Tetragonal V4MoC4 from first principles

This crystal was built from Ta4MoC4 (I4/m) by replacing Ta by V.

We optimised the atoms and lattice with plane-wave r2SCAN in our DFT code, keeping the symmetry. For comparison we relaxed it with the hybrid HSE06 (our DFT code), PBEsol (our DFT code) and the machine-learned potential PET-MAD-S 1.6.

Computing times, on virtual CPUs of a shared AMD EPYC server
Method | k-points | One run
r2SCAN (our DFT code) | 8×8×8 | 44 s on 1 CPU
PBEsol (our DFT code) | 8×8×8 | 29 s on 1 CPU
r2SCAN+rVV10 (our DFT code) | 8×8×8 | 30 s on 1 CPU
SCAN+rVV10 (VASP) | 8×8×8 | not given
HSE06 (our DFT code) | 8×8×8 | 38 s on 6 CPUs
PET-MAD-S 1.6 | n/a | under 1 s on 1 CPU
PBEsol+DMFT (w2dynamics) | 10×10×10 | not given
One run is the wall time to compute the 9-atom cell from scratch, at fixed geometry with those k-points, plus any analysis of its bands, orbitals and charges, which differs between methods. DMFT's k-points and times are for primitive cells, which can have fewer atoms, and one run covers its bands and all the iterations of its loop.

The formation energy's elemental references include diamond-cubic C. HSE06 tends to make a metal's bands too wide and its moments too large, so a GGA is often nearer to measurement. The density of states is a broadened average over interpolated bands, and can be 20% or more from the value at the Fermi level itself.

The crystal is tetragonal (I4/m). Its primitive cell in POSCAR format:
V4MoC4
1.0
-3.3019 3.3019 2.0657
3.3019 -3.3019 2.0657
3.3019 3.3019 -2.0657
C Mo V
4 1 4
Direct
0.1023 0.6966 0.7989
0.8977 0.3034 0.2011
0.3034 0.1023 0.4056
0.6966 0.8977 0.5944
0 0 0
0.184 0.387 0.571
0.816 0.613 0.429
0.613 0.184 0.7969
0.387 0.816 0.2031

At 0 K, r2SCAN finds no imaginary vibration at the zone centre, though PET-MAD-S 1.6 finds it unstable against strain.

Property | r2SCAN | HSE06 | PBEsol | PET-MAD-S 1.6
Formation energy (eV/atom) | −0.574 | −0.580 | −0.535 | −0.554
Volume per atom (Å³) | 10.01 | 9.78 | 9.80 | 10.15
Bulk modulus (GPa) | n/a | 262 | 275 | n/a
Density of states at E_F (states/eV per atom) | 0.48 | 0.35 | 0.48 | n/a
Shear modulus (GPa) | n/a | 184 | 184 | n/a
Debye temperature from elasticity (K) | n/a | 815 | 817 | n/a
Highest phonon at Γ (cm⁻¹) | 736 | 763 | 741 | 694

It has no band gap in r2SCAN, and the states at the Fermi level are mainly V d and Mo d. It has none in HSE06 either. Dynamical mean-field theory (PBEsol+DMFT in w2dynamics; U = 3.2 eV and J = 0.53 eV on Mo d; U = 4.9 eV and J = 0.64 eV on V d) describes the paramagnet at 600 K. Such results depend on U and J. The paramagnet is a Fermi liquid. It has a mass enhancement of 1.2 and no large unscreened d moment.